Relaxed structures: Zn4TeSe3

One point defect at a time was put into Zn4TeSe3: Zn vacancy (site 4 of 4); Se vacancy (site 2 of 3); Zn-on-Se antisite (site 3 of 3). The perfect cell has 32 atoms. Its lattice was held, and the atoms relaxed.

A neutral Zn vacancy (site 4 of 4) in Zn4TeSe3 (R3m), 32-atom cell, relaxed in PBEsol:
{"group": "R3m", "cell": {"a": 8.127, "c": 39.785}, "sites": [["Se", "3a", 0, 0, 0.4345], ["Se", "3a", 0, 0, 0.6872], ["Se", "3a", 0, 0, 0.9391], ["Se", "9b", 0.014, 0.507, 0.9386], ["Se", "9b", 0.167, 0.3341, 0.0199], ["Se", "9b", 0.1673, 0.3346, 0.768], ["Te", "3a", 0, 0, 0.1957], ["Te", "9b", 0.168, 0.3359, 0.5226], ["Zn", "3a", 0, 0, 0.0004], ["Zn", "3a", 0, 0, 0.4951], ["Zn", "3a", 0, 0, 0.7483], ["Zn", "9b", 0, 0.5, 0.7475], ["Zn", "9b", 0.0137, 0.5069, 0.2578], ["Zn", "9b", 0.1676, 0.3352, 0.3324], ["Zn", "9b", 0.1747, 0.3495, 0.8286]]}

A neutral Se vacancy (site 2 of 3) in Zn4TeSe3 (R3m), 32-atom cell, relaxed in PBEsol:
31
Lattice="8.1266 0 0 4.0633 -7.0378 0 0 -4.6919 -13.2616" pbc="T T T"
Te 6.056 -10.567 -12.403
Te 10.111 -10.581 -12.379
Te 3.991 -7.067 -12.427
Te 8.071 -7.048 -12.379
Zn 4.174 -6.961 -9.782
Zn 8.071 -6.99 -9.754
Zn 6.098 -3.572 -9.754
Zn 2.078 -3.479 -9.791
Se 4.082 -9.36 -9.03
Se 8.152 -9.356 -9.011
Se 2.051 -5.841 -9.03
Se 6.163 -5.813 -8.754
Zn 4.111 -8.922 -6.683
Zn 2.444 -6.036 -6.683
Zn 3.999 -2.37 -6.589
Zn 6.588 -5.567 -6.067
Se 10.124 -8.218 -5.749
Se 6.147 -8.136 -5.74
Se 4.142 -4.665 -5.74
Zn 7.779 -4.88 -3.94
Zn 3.903 -4.661 -3.288
Zn 1.967 -1.308 -3.288
Zn 6.024 -1.201 -3.247
Se 1.754 -3.667 -2.683
Se 4.01 -7.056 -2.582
Se 8.029 -7.07 -2.615
Se 6.008 -3.568 -2.615
Zn 8.084 -7.052 -0.187
Zn 12.141 -7.053 -0.16
Zn 10.048 -3.569 -0.231
Zn 6.05 -3.529 -0.187

A neutral Zn-on-Se antisite (site 3 of 3) in Zn4TeSe3 (R3m), 32-atom cell, relaxed in PBEsol:
{"group": "R3m", "cell": {"a": 8.127, "c": 39.785}, "sites": [["Se", "3a", 0, 0, 0.4332], ["Se", "3a", 0, 0, 0.6876], ["Se", "9b", 0.0001, 0.5001, 0.4349], ["Se", "9b", 0.0018, 0.5009, 0.9401], ["Se", "9b", 0.1668, 0.3335, 0.02], ["Te", "3a", 0, 0, 0.1877], ["Te", "9b", 0.002, 0.501, 0.1888], ["Zn", "3a", 0, 0, 0.0028], ["Zn", "3a", 0, 0, 0.2533], ["Zn", "3a", 0, 0, 0.4945], ["Zn", "3a", 0, 0, 0.749], ["Zn", "3a", 0, 0, 0.9374], ["Zn", "9b", 0.002, 0.501, 0.7486], ["Zn", "9b", 0.0021, 0.501, 0.4962], ["Zn", "9b", 0.0079, 0.5039, 0.255], ["Zn", "9b", 0.1676, 0.3351, 0.3345]]}
